Relaxed structures: InAlO3

One point defect at a time was put into InAlO3: In vacancy; In interstitial. The perfect cell has 30 atoms. Its lattice was held, and the atoms relaxed.

A neutral In vacancy in InAlO3 (P63/mmc), 30-atom cell, spin-polarized, relaxed in PBEsol (Quantum ESPRESSO):
{"group": "P-31m", "cell": {"a": 5.632, "c": 11.884}, "sites": [["Al", "6k", 0, 0.3327, 0.7503], ["In", "1a", 0, 0, 0], ["In", "2c", "1/3", "2/3", 0], ["In", "2d", "1/3", "2/3", 0.5], ["O", "2e", 0, 0, 0.2507], ["O", "4h", "1/3", "2/3", 0.2409], ["O", "6k", 0, 0.3316, 0.9097], ["O", "6k", 0, 0.3712, 0.5988]]}

A neutral In interstitial in InAlO3 (P63/mmc), 30-atom cell, spin-polarized, relaxed in PBEsol (Quantum ESPRESSO):
31
Lattice="0 5.6323 0 -4.8777 -2.8161 0 0 0 11.8841" pbc="T T T"
In 0 0.018 0.161
In -1.633 2.835 0.161
O -3.255 -1.778 1.11
O -4.787 0.932 1.118
O -1.724 0.932 1.118
O -0.009 0.056 2.811
O -1.624 2.873 2.811
Al -1.556 1.039 2.911
Al -3.255 3.719 2.906
Al -0.077 3.855 2.911
O -3.255 0.051 3.056
O -1.404 1.154 4.74
O -3.255 3.571 4.73
O -0.229 3.97 4.74
In -3.255 0.049 5.139
In -0.02 0.103 6.03
In -1.612 2.919 6.03
O -0.274 1.822 7.271
O -3.255 2.537 7.287
O -1.359 4.638 7.271
In -3.255 0.308 7.605
Al -3.255 2.565 9.136
O -3.255 -1.144 9.194
O -0.138 -0.05 9.228
Al -0.181 1.679 9.158
O -1.494 2.766 9.228
Al -1.452 4.495 9.158
O -3.255 1.939 10.875
O -0.064 1.875 11.01
O -1.569 4.691 11.01
In -3.255 0.023 11.807
